Crystal record: In3TiSn2N2 (P3m1)

In3TiSn2N2 was built from Sc3TiSn2N2 (P3m1) by replacing Sc by In.

The geometry is from r2SCAN (our DFT code, 500 eV cutoff) under symmetry constraints. Values from the hybrid HSE06 (our DFT code) and PBEsol (our DFT code) follow a separate relaxation.

Computing times, on virtual CPUs of a shared AMD EPYC server
Method | k-points | One run
r2SCAN (our DFT code) | 14×14×3 | 95 s on 1 CPU
PBEsol (our DFT code) | 14×14×3 | 55 s on 1 CPU
r2SCAN+SOC (our DFT code) | 14×14×3 | 2.4 min on 2 CPUs
HSE06 (our DFT code) | 11×11×3 | 61 s on 8 CPUs
RPA@r2SCAN (VASP) | n/a | not given
One run is the wall time to compute the 8-atom cell from scratch, at fixed geometry with those k-points, plus any analysis of its bands, orbitals and charges, which differs between methods. The RPA's time for a cell covers about twenty starts of its program, on the primitive cell and several k-meshes, which count as one run.

An atom moved by 1.0 Å as the cell relaxed, so its bonds may not be those that it was built with. A machine-learned potential finds that this structure, once disturbed, distorts and gains at least 31 meV per atom. HSE06 tends to make a metal's bands too wide and its moments too large, so a GGA is often nearer to measurement. The density of states is a broadened average over interpolated bands, and can be 20% or more from the value at the Fermi level itself.

data_In3TiSn2N2
_symmetry_space_group_name_H-M 'P3m1'
_symmetry_Int_Tables_number 156
_cell_length_a 3.32
_cell_length_b 3.32
_cell_length_c 16.486
_cell_angle_alpha 90
_cell_angle_beta 90
_cell_angle_gamma 120
loop_
_atom_site_label
_atom_site_fract_x
_atom_site_fract_y
_atom_site_fract_z
N1 0.6667 0.3333 0.442
N2 0.6667 0.3333 0.8507
In1 0 0 0.0267
In2 0 0 0.3544
In3 0.3333 0.6667 0.5201
Ti1 0.3333 0.6667 0.8262
Sn1 0 0 0.6739
Sn2 0.3333 0.6667 0.1988

Method | Formation energy (eV/atom) | Volume per atom (Å³) | Density of states at E_F (states/eV per atom) | Highest phonon at Γ (cm⁻¹)
r2SCAN | −0.147 | 19.67 | 0.40 | n/a
HSE06 | −0.065 | 19.65 | 0.36 | n/a
PBEsol | −0.169 | 19.11 | 0.43 | 556

It has no band gap in r2SCAN. It has none in HSE06 either.

At 0 K, r2SCAN finds a vibration that is very soft or unstable. The RPA's numerical error is about 5 meV per atom in a crystal with a clear gap and 15 in one without, or at times three times that, so it doesn't resolve smaller differences. In RPA@r2SCAN (VASP), at the r2SCAN geometry, this crystal's formation energy from the elements is −0.093 eV/atom.